Relaxed structures: MgCoNi2C

One point defect at a time was put into MgCoNi2C: C vacancy; Mg-on-Co antisite; Co-on-Ni antisite. The perfect cell has 30 atoms. Its lattice was held, and the atoms relaxed.

MgCoNi2C (P4/mmm), relaxed in r2SCAN:
{"group": "P4/mmm", "cell": {"a": 3.807, "c": 3.682}, "sites": [["C", "1d", 0.5, 0.5, 0.5], ["Co", "1c", 0.5, 0.5, 0], ["Mg", "1a", 0, 0, 0], ["Ni", "2e", 0, 0.5, 0.5]]}

A neutral C vacancy in MgCoNi2C (P4/mmm), 30-atom cell, relaxed in r2SCAN:
{"group": "C2/m", "cell": {"a": 10.593, "b": 7.614, "c": 8.291, "beta": 106.71}, "sites": [["C", "2a", 0, 0, 0], ["C", "4i", 0.1611, 0.5, 0.679], ["C", "4i", 0.1747, 0, 0.6693], ["Co", "4i", 0.0796, 0.5, 0.8419], ["Co", "4i", 0.0827, 0, 0.8303], ["Co", "4i", 0.2493, 0.5, 0.5054], ["Mg", "4e", 0.25, 0.25, 0], ["Mg", "8j", 0.0829, 0.2516, 0.3303], ["Ni", "2c", 0, 0, 0.5], ["Ni", "2d", 0, 0.5, 0.5], ["Ni", "4g", 0, 0.2539, 0], ["Ni", "4i", 0.1609, 0.5, 0.162], ["Ni", "4i", 0.1664, 0, 0.166], ["Ni", "8j", 0.1658, 0.2497, 0.6643]]}

A neutral C vacancy in MgCoNi2C (P4/mmm), 30-atom cell, relaxed in PBEsol:
{"group": "C2/m", "cell": {"a": 10.571, "b": 7.583, "c": 8.283, "beta": 106.92}, "sites": [["C", "2a", 0, 0, 0], ["C", "4i", 0.1613, 0.5, 0.6785], ["C", "4i", 0.1744, 0, 0.6692], ["Co", "4i", 0.0797, 0.5, 0.8416], ["Co", "4i", 0.0829, 0, 0.8305], ["Co", "4i", 0.2491, 0.5, 0.5052], ["Mg", "4e", 0.25, 0.25, 0], ["Mg", "8j", 0.083, 0.2515, 0.3305], ["Ni", "2c", 0, 0, 0.5], ["Ni", "2d", 0, 0.5, 0.5], ["Ni", "4g", 0, 0.2538, 0], ["Ni", "4i", 0.1608, 0.5, 0.1619], ["Ni", "4i", 0.1664, 0, 0.166], ["Ni", "8j", 0.1659, 0.2497, 0.6646]]}

A neutral Mg-on-Co antisite in MgCoNi2C (P4/mmm), 30-atom cell, relaxed in r2SCAN:
{"group": "C2/m", "cell": {"a": 10.593, "b": 7.614, "c": 8.291, "beta": 106.71}, "sites": [["C", "4i", 0.0843, 0, 0.8363], ["C", "4i", 0.09, 0.5, 0.8179], ["C", "4i", 0.2483, 0, 0.5076], ["Co", "2a", 0, 0, 0], ["Co", "4i", 0.1693, 0, 0.6716], ["Co", "4i", 0.1762, 0.5, 0.6638], ["Mg", "2b", 0, 0.5, 0], ["Mg", "4h", 0, 0.2488, 0.5], ["Mg", "8j", 0.1682, 0.2411, 0.1723], ["Ni", "4f", 0.25, 0.25, 0.5], ["Ni", "4i", 0.0782, 0.5, 0.3373], ["Ni", "4i", 0.0794, 0, 0.3381], ["Ni", "4i", 0.2485, 0.5, 0.9971], ["Ni", "8j", 0.0872, 0.2518, 0.8301]]}

A neutral Mg-on-Co antisite in MgCoNi2C (P4/mmm), 30-atom cell, relaxed in PBEsol:
{"group": "C2/m", "cell": {"a": 10.571, "b": 7.583, "c": 8.283, "beta": 106.92}, "sites": [["C", "4i", 0.0839, 0, 0.8359], ["C", "4i", 0.0902, 0.5, 0.8184], ["C", "4i", 0.2482, 0, 0.5073], ["Co", "2a", 0, 0, 0], ["Co", "4i", 0.1695, 0, 0.6719], ["Co", "4i", 0.1748, 0.5, 0.6627], ["Mg", "2b", 0, 0.5, 0], ["Mg", "4h", 0, 0.2489, 0.5], ["Mg", "8j", 0.1685, 0.241, 0.1723], ["Ni", "4f", 0.25, 0.25, 0.5], ["Ni", "4i", 0.0787, 0.5, 0.3371], ["Ni", "4i", 0.0797, 0, 0.3383], ["Ni", "4i", 0.2489, 0.5, 0.9974], ["Ni", "8j", 0.0868, 0.2514, 0.83]]}

A neutral Co-on-Ni antisite in MgCoNi2C (P4/mmm), 30-atom cell, relaxed in r2SCAN:
{"group": "C2/m", "cell": {"a": 10.593, "b": 7.614, "c": 8.291, "beta": 106.71}, "sites": [["C", "4g", 0, 0.2483, 0], ["C", "8j", 0.1667, 0.2501, 0.6666], ["Co", "2a", 0, 0, 0], ["Co", "4f", 0.25, 0.25, 0.5], ["Co", "8j", 0.0838, 0.2487, 0.8331], ["Mg", "4i", 0.0826, 0, 0.3328], ["Mg", "4i", 0.0827, 0.5, 0.3333], ["Mg", "4i", 0.2498, 0.5, 0.001], ["Ni", "2b", 0, 0.5, 0], ["Ni", "4h", 0, 0.2478, 0.5], ["Ni", "4i", 0.1677, 0, 0.6671], ["Ni", "4i", 0.1679, 0.5, 0.6686], ["Ni", "8j", 0.1663, 0.2466, 0.167]]}

A neutral Co-on-Ni antisite in MgCoNi2C (P4/mmm), 30-atom cell, relaxed in PBEsol:
{"group": "C2/m", "cell": {"a": 10.571, "b": 7.583, "c": 8.283, "beta": 106.92}, "sites": [["C", "4g", 0, 0.2485, 0], ["C", "8j", 0.1667, 0.2501, 0.6665], ["Co", "2a", 0, 0, 0], ["Co", "4f", 0.25, 0.25, 0.5], ["Co", "8j", 0.0837, 0.2484, 0.8331], ["Mg", "4i", 0.0827, 0.5, 0.333], ["Mg", "4i", 0.0827, 0, 0.3333], ["Mg", "4i", 0.2495, 0.5, 0.0007], ["Ni", "2b", 0, 0.5, 0], ["Ni", "4h", 0, 0.2485, 0.5], ["Ni", "4i", 0.1676, 0.5, 0.6681], ["Ni", "4i", 0.1679, 0, 0.6677], ["Ni", "8j", 0.1664, 0.2464, 0.1669]]}
